Relaxed structures: ZrIrNiAl

In ZrIrNiAl, one Al atom in 8 was replaced by Zn, Cd or Tl. All runs used one cell of 32 atoms, in which the atoms and the lattice relaxed.

ZrIrNiAl (F-43m), relaxed in PBEsol (VASP):
{"group": "F-43m", "cell": {"a": 6.203}, "sites": [["Al", "4b", 0, 0, 0.5], ["Ir", "4c", 0.25, 0.25, 0.25], ["Ni", "4d", 0.25, 0.25, 0.75], ["Zr", "4a", 0, 0, 0]]}

Zn substituting for Al in ZrIrNiAl (F-43m), 1 in 8, relaxed in r2SCAN (VASP):
{"group": "F-43m", "cell": {"a": 12.456}, "sites": [["Al", "4c", 0.25, 0.25, 0.25], ["Al", "24f", 0, 0, 0.2501], ["Ir", "16e", 0.1228, 0.1228, 0.8772], ["Ir", "16e", 0.1254, 0.1254, 0.3746], ["Ni", "16e", 0.1229, 0.1229, 0.6229], ["Ni", "16e", 0.1272, 0.1272, 0.1272], ["Zn", "4d", 0.25, 0.25, 0.75], ["Zr", "4a", 0, 0, 0], ["Zr", "4b", 0, 0, 0.5], ["Zr", "24g", 0.0022, 0.25, 0.75]]}

Zn substituting for Al in ZrIrNiAl (F-43m), 1 in 8, relaxed in PBEsol (VASP):
{"group": "F-43m", "cell": {"a": 12.398}, "sites": [["Al", "4c", 0.25, 0.25, 0.25], ["Al", "24f", 0, 0, 0.2501], ["Ir", "16e", 0.1229, 0.1229, 0.8771], ["Ir", "16e", 0.1254, 0.1254, 0.3746], ["Ni", "16e", 0.1232, 0.1232, 0.6232], ["Ni", "16e", 0.1271, 0.1271, 0.1271], ["Zn", "4d", 0.25, 0.25, 0.75], ["Zr", "4a", 0, 0, 0], ["Zr", "4b", 0, 0, 0.5], ["Zr", "24g", 0.0022, 0.25, 0.75]]}

Cd substituting for Al in ZrIrNiAl (F-43m), 1 in 8, relaxed in r2SCAN (VASP):
{"group": "F-43m", "cell": {"a": 12.501}, "sites": [["Al", "4c", 0.25, 0.25, 0.25], ["Al", "24f", 0, 0, 0.2503], ["Cd", "4d", 0.25, 0.25, 0.75], ["Ir", "16e", 0.1206, 0.1206, 0.8794], ["Ir", "16e", 0.1257, 0.1257, 0.3743], ["Ni", "16e", 0.12, 0.12, 0.62], ["Ni", "16e", 0.1277, 0.1277, 0.1277], ["Zr", "4a", 0, 0, 0], ["Zr", "4b", 0, 0, 0.5], ["Zr", "24g", 0.0014, 0.25, 0.75]]}

Cd substituting for Al in ZrIrNiAl (F-43m), 1 in 8, relaxed in PBEsol (VASP):
{"group": "F-43m", "cell": {"a": 12.441}, "sites": [["Al", "4c", 0.25, 0.25, 0.25], ["Al", "24f", 0, 0, 0.2502], ["Cd", "4d", 0.25, 0.25, 0.75], ["Ir", "16e", 0.1207, 0.1207, 0.8793], ["Ir", "16e", 0.1256, 0.1256, 0.3744], ["Ni", "16e", 0.1203, 0.1203, 0.6203], ["Ni", "16e", 0.1276, 0.1276, 0.1276], ["Zr", "4a", 0, 0, 0], ["Zr", "4b", 0, 0, 0.5], ["Zr", "24g", 0.0015, 0.25, 0.75]]}

Tl substituting for Al in ZrIrNiAl (F-43m), 1 in 8, relaxed in r2SCAN (VASP):
{"group": "F-43m", "cell": {"a": 12.524}, "sites": [["Al", "4c", 0.25, 0.25, 0.25], ["Al", "24f", 0, 0, 0.2502], ["Ir", "16e", 0.1201, 0.1201, 0.8799], ["Ir", "16e", 0.1258, 0.1258, 0.3742], ["Ni", "16e", 0.1189, 0.1189, 0.6189], ["Ni", "16e", 0.1275, 0.1275, 0.1275], ["Tl", "4d", 0.25, 0.25, 0.75], ["Zr", "4a", 0, 0, 0], ["Zr", "4b", 0, 0, 0.5], ["Zr", "24g", 0.0004, 0.25, 0.75]]}

Tl substituting for Al in ZrIrNiAl (F-43m), 1 in 8, relaxed in PBEsol (VASP):
{"group": "F-43m", "cell": {"a": 12.466}, "sites": [["Al", "4c", 0.25, 0.25, 0.25], ["Al", "24f", 0, 0, 0.2501], ["Ir", "16e", 0.1202, 0.1202, 0.8798], ["Ir", "16e", 0.1256, 0.1256, 0.3744], ["Ni", "16e", 0.1192, 0.1192, 0.6192], ["Ni", "16e", 0.1273, 0.1273, 0.1273], ["Tl", "4d", 0.25, 0.25, 0.75], ["Zr", "4a", 0, 0, 0], ["Zr", "4b", 0, 0, 0.5], ["Zr", "24g", 0.0004, 0.25, 0.75]]}
